Relaxed structures: AgInS2

In AgInS2, one In atom in 8 was replaced by Rh or Ir. All runs used one cell of 32 atoms, in which the atoms and the lattice relaxed.

Rh substituting for In in AgInS2 (I-42d), 1 in 8, spin-polarized, relaxed in r2SCAN:
{"group": "I-4", "cell": {"a": 8.347, "c": 22.093}, "sites": [["Ag", "4e", 0, 0, 0.2471], ["Ag", "4f", 0, 0.5, 0.5031], ["Ag", "8g", 0.2337, 0.2477, 0.6225], ["In", "2a", 0, 0, 0], ["In", "2c", 0, 0.5, 0.25], ["In", "2d", 0, 0.5, 0.75], ["In", "8g", 0.246, 0.7516, 0.6215], ["Rh", "2b", 0, 0, 0.5], ["S", "8g", 0.0011, 0.7549, 0.063], ["S", "8g", 0.0045, 0.2586, 0.8152], ["S", "8g", 0.0065, 0.253, 0.3128], ["S", "8g", 0.0069, 0.7657, 0.5539]]}

Rh substituting for In in AgInS2 (I-42d), 1 in 8, spin-polarized, relaxed in PBEsol:
{"group": "I-4", "cell": {"a": 8.192, "c": 22.235}, "sites": [["Ag", "4e", 0, 0, 0.2473], ["Ag", "4f", 0, 0.5, 0.5043], ["Ag", "8g", 0.2378, 0.2481, 0.6225], ["In", "2a", 0, 0, 0], ["In", "2c", 0, 0.5, 0.25], ["In", "2d", 0, 0.5, 0.75], ["In", "8g", 0.2443, 0.7516, 0.6217], ["Rh", "2b", 0, 0, 0.5], ["S", "8g", 0.0005, 0.2546, 0.8152], ["S", "8g", 0.0006, 0.2499, 0.0624], ["S", "8g", 0.0008, 0.7661, 0.5545], ["S", "8g", 0.0026, 0.2492, 0.3128]]}

Ir substituting for In in AgInS2 (I-42d), 1 in 8, spin-polarized, relaxed in r2SCAN:
{"group": "I-4", "cell": {"a": 8.362, "c": 22.036}, "sites": [["Ag", "4e", 0, 0, 0.2469], ["Ag", "4f", 0, 0.5, 0.5017], ["Ag", "8g", 0.2334, 0.2466, 0.6226], ["In", "2a", 0, 0, 0], ["In", "2c", 0, 0.5, 0.25], ["In", "2d", 0, 0.5, 0.75], ["In", "8g", 0.2463, 0.7508, 0.6216], ["Ir", "2b", 0, 0, 0.5], ["S", "8g", 0.0009, 0.7556, 0.0632], ["S", "8g", 0.0037, 0.2591, 0.8153], ["S", "8g", 0.007, 0.7663, 0.5531], ["S", "8g", 0.0072, 0.2529, 0.3128]]}

Ir substituting for In in AgInS2 (I-42d), 1 in 8, spin-polarized, relaxed in PBEsol:
{"group": "I-4", "cell": {"a": 8.197, "c": 22.257}, "sites": [["Ag", "4e", 0, 0, 0.2472], ["Ag", "4f", 0, 0.5, 0.5034], ["Ag", "8g", 0.2385, 0.2471, 0.6226], ["In", "2a", 0, 0, 0], ["In", "2c", 0, 0.5, 0.25], ["In", "2d", 0, 0.5, 0.75], ["In", "8g", 0.2451, 0.7508, 0.622], ["Ir", "2b", 0, 0, 0.5], ["S", "8g", 0.0006, 0.7669, 0.5542], ["S", "8g", 0.0006, 0.2497, 0.0623], ["S", "8g", 0.0006, 0.7451, 0.8152], ["S", "8g", 0.0031, 0.249, 0.3127]]}
